Relaxed structures from a DFT study of Si on Sb's site in Sb2Se3 (Pnma)

They can include metastable forms and reference structures, such as a clean host or a free molecule. Learned potentials proposed many of the starting structures, and made any amorphous part.

A periodic cell (Sb47Se72Si, atomic moments summing to 0.6 μB), relaxed in r2SCAN+rVV10:
120
Lattice="0 11.9659 11.609 0 11.9659 -11.609 -12.0115 0 11.609" pbc="T T T"
Se -0.628 10.978 -7.317
Se -0.631 14.962 -7.314
Sb -1.726 8.979 -5.376
Sb -1.717 12.969 -5.36
Sb -6.361 10.97 -3.812
Se -2.527 6.988 -3.576
Se -2.507 10.976 -3.556
Se -2.506 14.959 -3.554
Se -8.525 10.973 -2.247
Sb -0.335 3 -2.011
Sb -0.358 6.986 -2.007
Sb -0.334 10.972 -1.995
Sb -0.331 14.956 -1.993
Sb -0.357 18.944 -2.005
Se -5.371 8.968 -1.501
Se -5.368 12.974 -1.493
Se -5.375 16.98 -1.501
Se -1.525 4.992 -0.642
Se -1.526 8.986 -0.635
Se -1.506 12.967 -0.629
Se -1.527 16.948 -0.637
Se -1.524 20.945 -0.64
Sb -7.763 8.925 -0.47
Sb -7.747 12.97 -0.44
Sb -4.265 6.97 0.422
Sb -4.259 10.979 0.437
Sb -4.263 14.98 0.437
Sb -4.268 18.992 0.422
Se -10.464 10.973 0.617
Se -6.642 6.948 1.491
Se -6.634 10.969 1.5
Se -6.637 14.983 1.499
Sb -11.646 12.975 1.967
Se -3.498 4.963 2.229
Se -3.48 8.975 2.242
Se -3.458 12.976 2.236
Se -3.483 16.98 2.24
Se -3.5 20.993 2.226
Se -9.47 8.978 3.532
Se -9.47 12.972 3.531
Se -9.473 16.965 3.535
Sb -5.66 4.972 3.816
Sb -5.657 8.974 3.769
Sb -5.648 12.978 3.774
Sb -5.66 16.986 3.766
Sb -5.664 20.987 3.812
Se -0.634 6.982 4.3
Se -0.627 10.978 4.297
Se -0.625 14.959 4.297
Se -0.629 18.956 4.296
Se -4.494 6.953 5.141
Se -4.473 10.965 5.146
Se -4.476 14.99 5.144
Se -4.497 19.003 5.137
Se -4.437 2.993 5.187
Se -4.439 22.957 5.186
Sb -10.256 6.99 5.343
Sb -10.256 10.973 5.336
Sb -10.258 14.968 5.338
Sb -10.261 18.955 5.347
Sb -1.727 4.991 6.236
Sb -1.732 8.98 6.226
Sb -1.729 12.967 6.228
Sb -1.732 16.952 6.22
Se -7.523 1.007 6.431
Se -7.532 4.982 6.412
Se -7.512 12.975 6.387
Se -7.53 20.962 6.411
Se -7.579 9.01 6.465
Se -7.581 16.937 6.465
Se -11.366 5 7.28
Se -11.355 8.981 7.283
Se -11.344 12.969 7.292
Se -11.356 16.958 7.288
Sb -6.308 10.989 7.731
Sb -6.303 14.955 7.727
Sb -6.361 3.005 7.8
Sb -6.402 6.995 7.812
Sb -6.397 18.945 7.809
Se -2.529 6.985 8.038
Se -2.508 10.971 8.037
Se -2.508 14.969 8.034
Se -8.526 3.005 9.362
Se -8.551 7.019 9.358
Se -8.546 18.927 9.359
Se -8.388 11.214 9.474
Se -8.384 14.736 9.475
Sb -0.335 10.967 9.601
Se -5.199 12.976 9.988
Se -5.35 8.99 10.094
Se -5.347 16.959 10.096
Si -7.341 12.974 10.875
Se -1.496 12.97 10.968
Sb -7.769 5.052 11.137
Sb -7.706 9.131 11.212
Sb -7.704 16.816 11.21
Sb -4.229 11.003 11.992
Sb -4.225 14.959 11.995
Se -10.465 3.007 12.224
Se -10.469 6.992 12.221
Se -10.434 10.969 12.221
Se -10.433 14.97 12.219
Se -10.467 18.952 12.221
Se -6.681 11.167 12.899
Se -6.677 14.785 12.9
Se -6.646 7.037 13.099
Sb -11.647 5.004 13.58
Sb -11.643 8.999 13.566
Sb -11.603 12.974 13.576
Sb -11.639 16.949 13.564
Sb -11.648 20.947 13.582
Se -3.473 12.976 13.835
Se -9.475 8.98 15.146
Se -9.472 16.958 15.145
Se -9.45 12.969 15.16
Sb -5.604 12.978 15.472
Sb -10.252 10.971 16.953
Sb -10.25 14.97 16.955
Se -11.366 8.976 18.896
Se -11.363 12.97 18.898

A periodic cell (Sb23Se36Si, charge +1), relaxed in r2SCAN+rVV10:
60
Lattice="0 0 -11.609 0 -11.9659 0 -12.0115 0 0" pbc="T T T"
Sb -4.183 -8.965 -11.229
Sb -4.336 -4.965 -11.185
Sb -4.185 -0.969 -11.219
Se -10.455 -9.009 -10.958
Se -10.517 -5.035 -10.982
Se -10.472 -1.063 -10.954
Se -6.734 -9.273 -10.473
Se -6.733 -0.67 -10.47
Se -6.708 -4.998 -10.095
Sb -11.649 -11.006 -9.616
Sb -11.69 -7.032 -9.64
Sb -11.705 -3.027 -9.635
Se -3.455 -10.959 -9.365
Se -3.589 -7.034 -9.356
Se -3.609 -2.921 -9.347
Se -9.498 -10.984 -8.029
Se -9.539 -6.991 -8.039
Se -9.549 -3.014 -8.04
Sb -5.635 -10.94 -7.766
Sb -5.745 -6.976 -7.783
Sb -5.765 -2.951 -7.758
Se -0.665 -8.976 -7.274
Se -0.677 -4.988 -7.265
Se -0.668 -0.998 -7.277
Se -4.594 -4.958 -6.498
Se -4.484 -8.935 -6.412
Se -4.492 -0.975 -6.41
Sb -10.293 -8.989 -6.241
Sb -10.303 -5.005 -6.241
Sb -10.295 -1.017 -6.243
Sb -1.757 -6.959 -5.353
Sb -1.734 -10.954 -5.346
Sb -1.755 -2.975 -5.349
Se -7.501 -10.987 -5.208
Se -7.62 -7.053 -5.067
Se -7.625 -2.951 -5.09
Se -11.378 -10.972 -4.284
Se -11.4 -6.976 -4.291
Se -11.396 -3.004 -4.29
Sb -6.294 -9.014 -3.862
Sb -6.304 -0.996 -3.876
Sb -6.467 -5.002 -3.719
Se -2.488 -8.961 -3.539
Se -2.576 -4.972 -3.549
Se -2.481 -0.988 -3.534
Se -8.606 -4.972 -2.198
Se -8.331 -9.314 -2.024
Sb -0.334 -8.932 -1.971
Sb -0.415 -4.959 -1.979
Sb -0.322 -0.979 -1.962
Se -8.343 -0.667 -1.996
Se -5.027 -10.966 -1.69
Se -5.367 -6.95 -1.489
Se -5.371 -3.009 -1.482
Si -7.088 -10.97 -0.726
Se -1.475 -10.934 -0.593
Se -1.576 -6.965 -0.606
Se -1.569 -2.938 -0.605
Sb -7.754 -7.055 -0.41
Sb -7.758 -2.921 -0.411

A periodic cell (Sb23Se36Si, charge +1), relaxed in HSE06:
60
Lattice="0 0 -11.609 0 -11.9659 0 -12.0115 0 0" pbc="T T T"
Sb -4.287 -0.795 -11.261
Sb -4.301 -4.779 -11.244
Sb -4.16 -8.792 -11.035
Se -10.49 -5.043 -10.951
Se -10.502 -1.081 -10.958
Se -10.478 -9.026 -10.924
Se -6.865 -0.369 -10.671
Se -6.653 -4.97 -10.131
Se -6.542 -8.867 -10.001
Sb -11.637 -11.028 -9.62
Sb -11.644 -7.04 -9.618
Sb -11.667 -3.049 -9.623
Se -3.735 -2.776 -9.434
Se -3.508 -10.933 -9.331
Se -3.453 -6.889 -9.307
Se -9.535 -11.016 -7.994
Se -9.536 -7.011 -7.997
Se -9.569 -3.029 -8.011
Sb -5.675 -6.958 -7.911
Sb -5.651 -10.869 -7.748
Sb -5.762 -2.966 -7.661
Se -0.655 -8.995 -7.261
Se -0.665 -1.022 -7.252
Se -0.664 -5.005 -7.241
Se -4.512 -4.869 -6.485
Se -4.57 -8.917 -6.403
Se -4.502 -0.961 -6.423
Sb -10.315 -9.016 -6.234
Sb -10.317 -5.03 -6.219
Sb -10.318 -1.043 -6.235
Sb -1.745 -6.988 -5.359
Sb -1.731 -3.016 -5.353
Sb -1.728 -10.978 -5.343
Se -7.489 -11.019 -5.178
Se -7.582 -3.062 -5.192
Se -7.705 -7.071 -4.95
Se -11.398 -10.994 -4.291
Se -11.413 -7.003 -4.313
Se -11.404 -3.034 -4.274
Sb -6.221 -1.078 -4.066
Sb -6.463 -5.06 -3.756
Sb -6.371 -9.04 -3.749
Se -2.5 -8.978 -3.562
Se -2.546 -5.007 -3.564
Se -2.49 -1.014 -3.567
Se -8.386 -0.958 -2.288
Se -8.541 -4.952 -2.149
Sb -0.401 -8.961 -1.967
Sb -0.43 -4.975 -2.002
Sb -0.386 -0.995 -1.98
Se -5.037 -11.012 -1.865
Se -8.285 -9.442 -1.824
Se -5.368 -6.952 -1.425
Se -5.373 -2.958 -1.448
Si -7.139 -11.335 -1.151
Se -1.513 -10.961 -0.602
Se -1.546 -6.979 -0.601
Se -1.56 -2.978 -0.619
Sb -7.798 -2.97 -0.509
Sb -7.61 -6.998 -0.173

A periodic cell (Sb23Se36Si, net moment 1 μB), relaxed in HSE06:
60
Lattice="0 0 -11.609 0 -11.9659 0 -12.0115 0 0" pbc="T T T"
Sb -4.258 -8.963 -11.226
Sb -4.312 -4.956 -11.186
Sb -4.255 -0.947 -11.215
Se -10.5 -5.034 -10.957
Se -10.466 -9.005 -10.945
Se -10.478 -1.066 -10.944
Se -6.678 -9.149 -10.313
Se -6.676 -0.802 -10.306
Se -6.649 -4.977 -10.107
Sb -11.618 -11.011 -9.612
Sb -11.654 -7.027 -9.623
Sb -11.664 -3.037 -9.623
Se -3.494 -10.95 -9.402
Se -3.543 -6.994 -9.403
Se -3.551 -2.945 -9.396
Se -9.519 -10.991 -8.001
Se -9.536 -6.998 -8.02
Se -9.542 -3.022 -8.021
Sb -5.589 -10.932 -7.765
Sb -5.655 -6.959 -7.829
Sb -5.665 -2.941 -7.825
Se -0.649 -8.99 -7.262
Se -0.652 -0.993 -7.262
Se -0.666 -4.992 -7.242
Se -4.572 -4.947 -6.489
Se -4.474 -8.927 -6.44
Se -4.481 -0.968 -6.439
Sb -10.298 -8.993 -6.242
Sb -10.305 -5.016 -6.245
Sb -10.3 -1.04 -6.244
Sb -1.737 -6.976 -5.356
Sb -1.74 -2.968 -5.351
Sb -1.725 -10.955 -5.343
Se -7.515 -10.982 -5.181
Se -7.588 -7.037 -5.12
Se -7.599 -2.969 -5.119
Se -11.377 -10.98 -4.315
Se -11.396 -6.98 -4.32
Se -11.395 -3.012 -4.324
Sb -6.381 -9.003 -3.815
Sb -6.501 -5.001 -3.752
Sb -6.39 -1.001 -3.814
Se -2.502 -8.971 -3.559
Se -2.52 -4.979 -3.582
Se -2.497 -0.984 -3.557
Se -8.565 -4.98 -2.17
Se -8.385 -9.207 -2.067
Se -8.387 -0.757 -2.053
Sb -0.364 -8.95 -2.011
Sb -0.398 -4.964 -2.003
Sb -0.358 -0.974 -2.003
Se -5.214 -10.96 -1.591
Se -5.392 -6.958 -1.482
Se -5.395 -2.992 -1.487
Si -7.308 -10.964 -0.632
Se -1.483 -10.942 -0.633
Se -1.529 -6.964 -0.639
Se -1.526 -2.956 -0.638
Sb -7.733 -7.078 -0.403
Sb -7.728 -2.897 -0.395

A periodic cell (Sb23Se36Si, charge -1), relaxed in HSE06:
60
Lattice="0 0 -11.609 0 -11.9659 0 -12.0115 0 0" pbc="T T T"
Sb -4.33 -9.003 -11.224
Sb -4.329 -0.941 -11.223
Sb -4.267 -4.973 -11.147
Se -10.489 -5.021 -10.961
Se -10.454 -8.993 -10.946
Se -10.454 -1.044 -10.946
Se -6.633 -8.984 -10.116
Se -6.616 -4.982 -10.106
Se -6.639 -0.977 -10.133
Sb -11.609 -10.999 -9.616
Sb -11.652 -7.02 -9.634
Sb -11.655 -3.013 -9.642
Se -3.474 -10.962 -9.414
Se -3.45 -6.964 -9.405
Se -3.46 -2.992 -9.405
Se -9.507 -10.979 -8.019
Se -9.541 -6.982 -8.024
Se -9.544 -3.013 -8.025
Sb -5.578 -6.966 -7.863
Sb -5.584 -2.958 -7.858
Sb -5.571 -10.943 -7.808
Se -0.635 -8.975 -7.274
Se -0.635 -0.984 -7.275
Se -0.651 -4.978 -7.247
Se -4.448 -8.95 -6.46
Se -4.457 -0.968 -6.453
Se -4.501 -4.954 -6.439
Sb -10.284 -8.986 -6.246
Sb -10.291 -5 -6.236
Sb -10.285 -1.018 -6.248
Sb -1.73 -10.943 -5.365
Sb -1.737 -6.95 -5.377
Sb -1.737 -2.973 -5.374
Se -7.543 -11 -5.175
Se -7.577 -7.034 -5.146
Se -7.582 -3.004 -5.143
Se -11.379 -10.966 -4.334
Se -11.389 -6.98 -4.336
Se -11.387 -2.985 -4.334
Sb -6.435 -9.012 -3.779
Sb -6.471 -5.019 -3.797
Sb -6.432 -1.024 -3.787
Se -2.483 -8.961 -3.573
Se -2.485 -4.967 -3.584
Se -2.483 -0.972 -3.572
Se -8.55 -4.997 -2.185
Se -8.478 -9.112 -2.134
Se -8.476 -0.88 -2.138
Sb -0.355 -8.942 -2.013
Sb -0.352 -4.951 -2.015
Sb -0.352 -0.958 -2.015
Se -5.398 -6.991 -1.491
Se -5.392 -2.986 -1.493
Se -5.458 -10.965 -1.428
Se -1.507 -6.941 -0.662
Se -1.505 -2.955 -0.661
Se -1.487 -10.931 -0.645
Si -7.689 -10.996 -0.525
Sb -7.733 -7.078 -0.415
Sb -7.724 -2.925 -0.413

A periodic cell (Sb23Se36Si, charge +1), relaxed in DD-RSH-CAM:
60
Lattice="0 0 -11.609 0 -11.9659 0 -12.0115 0 0" pbc="T T T"
Sb -4.282 -0.8 -11.263
Sb -4.294 -4.784 -11.241
Sb -4.156 -8.797 -11.033
Se -10.491 -5.046 -10.958
Se -10.501 -1.085 -10.966
Se -10.477 -9.028 -10.932
Se -6.87 -0.368 -10.671
Se -6.657 -4.968 -10.124
Se -6.548 -8.869 -9.993
Sb -11.647 -11.029 -9.624
Sb -11.656 -7.042 -9.623
Sb -11.681 -3.051 -9.626
Se -3.725 -2.776 -9.428
Se -3.502 -10.938 -9.325
Se -3.448 -6.886 -9.301
Se -9.53 -11.016 -8
Se -9.531 -7.011 -8.004
Se -9.565 -3.03 -8.018
Sb -5.684 -6.957 -7.911
Sb -5.661 -10.867 -7.744
Sb -5.769 -2.968 -7.656
Se -0.659 -8.996 -7.265
Se -0.67 -1.021 -7.256
Se -0.668 -5.006 -7.244
Se -4.51 -4.87 -6.475
Se -4.565 -8.915 -6.398
Se -4.496 -0.958 -6.42
Sb -10.309 -9.015 -6.235
Sb -10.31 -5.03 -6.22
Sb -10.314 -1.043 -6.236
Sb -1.751 -6.989 -5.359
Sb -1.737 -3.016 -5.352
Sb -1.733 -10.977 -5.343
Se -7.489 -11.019 -5.184
Se -7.583 -3.061 -5.196
Se -7.704 -7.069 -4.962
Se -11.394 -10.995 -4.287
Se -11.409 -7.003 -4.309
Se -11.4 -3.035 -4.268
Sb -6.211 -1.077 -4.064
Sb -6.361 -9.035 -3.758
Sb -6.454 -5.061 -3.758
Se -2.503 -8.978 -3.555
Se -2.55 -5.007 -3.558
Se -2.494 -1.013 -3.56
Se -8.395 -0.951 -2.289
Se -8.546 -4.956 -2.152
Sb -0.388 -8.961 -1.965
Sb -0.418 -4.974 -2.001
Sb -0.374 -0.994 -1.978
Se -5.042 -11.012 -1.87
Se -8.293 -9.44 -1.827
Se -5.37 -2.959 -1.453
Se -5.364 -6.955 -1.432
Si -7.147 -11.332 -1.151
Se -1.514 -10.959 -0.596
Se -1.548 -6.979 -0.594
Se -1.56 -2.977 -0.613
Sb -7.8 -2.966 -0.502
Sb -7.62 -7 -0.182

A periodic cell (Sb23Se36Si, net moment 1 μB), relaxed in DD-RSH-CAM:
60
Lattice="0 0 -11.609 0 -11.9659 0 -12.0115 0 0" pbc="T T T"
Sb -4.254 -8.965 -11.228
Sb -4.305 -4.957 -11.187
Sb -4.25 -0.947 -11.217
Se -10.463 -9.007 -10.954
Se -10.496 -5.036 -10.966
Se -10.476 -1.069 -10.952
Se -6.681 -9.153 -10.305
Se -6.678 -0.798 -10.298
Se -6.649 -4.977 -10.096
Sb -11.628 -11.012 -9.623
Sb -11.665 -7.028 -9.635
Sb -11.675 -3.039 -9.634
Se -3.49 -10.95 -9.394
Se -3.54 -6.995 -9.395
Se -3.548 -2.944 -9.388
Se -9.522 -10.991 -8.008
Se -9.539 -6.998 -8.027
Se -9.546 -3.023 -8.028
Sb -5.597 -10.931 -7.755
Sb -5.664 -6.959 -7.821
Sb -5.674 -2.941 -7.816
Se -0.647 -8.99 -7.274
Se -0.665 -4.992 -7.254
Se -0.651 -0.993 -7.273
Se -4.568 -4.946 -6.48
Se -4.471 -8.925 -6.431
Se -4.478 -0.968 -6.429
Sb -10.292 -8.992 -6.237
Sb -10.299 -5.015 -6.241
Sb -10.294 -1.039 -6.239
Sb -1.743 -6.976 -5.361
Sb -1.746 -2.969 -5.356
Sb -1.731 -10.955 -5.348
Se -7.52 -10.983 -5.19
Se -7.59 -7.038 -5.131
Se -7.602 -2.97 -5.129
Se -11.379 -10.98 -4.303
Se -11.398 -6.98 -4.309
Se -11.397 -3.012 -4.313
Sb -6.373 -9.003 -3.823
Sb -6.494 -5.001 -3.761
Sb -6.383 -1.001 -3.822
Se -2.497 -8.971 -3.552
Se -2.518 -4.979 -3.575
Se -2.493 -0.984 -3.55
Se -8.568 -4.98 -2.178
Se -8.387 -9.211 -2.071
Se -8.39 -0.753 -2.056
Sb -0.352 -8.949 -2
Sb -0.387 -4.963 -1.993
Sb -0.346 -0.974 -1.993
Se -5.212 -10.96 -1.603
Se -5.393 -6.958 -1.491
Se -5.397 -2.992 -1.496
Si -7.305 -10.963 -0.633
Se -1.486 -10.941 -0.626
Se -1.532 -6.963 -0.631
Se -1.53 -2.954 -0.629
Sb -7.74 -7.078 -0.401
Sb -7.735 -2.897 -0.391

A periodic cell (Sb23Se36Si, charge -1), relaxed in DD-RSH-CAM:
60
Lattice="0 0 -11.609 0 -11.9659 0 -12.0115 0 0" pbc="T T T"
Sb -4.324 -9.002 -11.225
Sb -4.259 -4.974 -11.152
Sb -4.321 -0.943 -11.223
Se -10.45 -8.997 -10.954
Se -10.485 -5.022 -10.969
Se -10.451 -1.045 -10.954
Se -6.635 -8.989 -10.108
Se -6.614 -4.982 -10.097
Se -6.64 -0.972 -10.125
Sb -11.665 -3.014 -9.654
Sb -11.621 -11 -9.627
Sb -11.663 -7.021 -9.646
Se -3.47 -10.963 -9.406
Se -3.448 -6.965 -9.398
Se -3.458 -2.992 -9.397
Se -9.51 -10.979 -8.026
Se -9.544 -6.982 -8.031
Se -9.547 -3.012 -8.033
Sb -5.586 -6.969 -7.856
Sb -5.594 -2.956 -7.851
Sb -5.579 -10.942 -7.798
Se -0.634 -8.975 -7.286
Se -0.65 -4.978 -7.259
Se -0.634 -0.984 -7.287
Se -4.447 -8.949 -6.448
Se -4.5 -4.953 -6.431
Se -4.456 -0.967 -6.442
Sb -10.278 -8.985 -6.241
Sb -10.285 -4.999 -6.232
Sb -10.279 -1.017 -6.243
Sb -1.736 -10.943 -5.37
Sb -1.743 -6.95 -5.381
Sb -1.743 -2.973 -5.379
Se -7.545 -11.001 -5.185
Se -7.577 -7.036 -5.158
Se -7.583 -3.005 -5.155
Se -11.38 -10.966 -4.322
Se -11.39 -6.98 -4.324
Se -11.388 -2.985 -4.322
Sb -6.43 -9.013 -3.785
Sb -6.464 -5.019 -3.807
Sb -6.426 -1.024 -3.794
Se -2.479 -8.961 -3.566
Se -2.481 -4.967 -3.577
Se -2.479 -0.972 -3.565
Se -8.554 -4.996 -2.193
Se -8.483 -9.115 -2.137
Se -8.477 -0.874 -2.141
Sb -0.344 -8.941 -2.002
Sb -0.341 -4.95 -2.004
Sb -0.341 -0.957 -2.004
Se -5.399 -6.99 -1.501
Se -5.394 -2.986 -1.503
Se -5.454 -10.967 -1.438
Se -1.511 -6.94 -0.654
Se -1.509 -2.953 -0.653
Se -1.491 -10.93 -0.637
Si -7.686 -10.994 -0.525
Sb -7.74 -7.076 -0.413
Sb -7.732 -2.925 -0.411
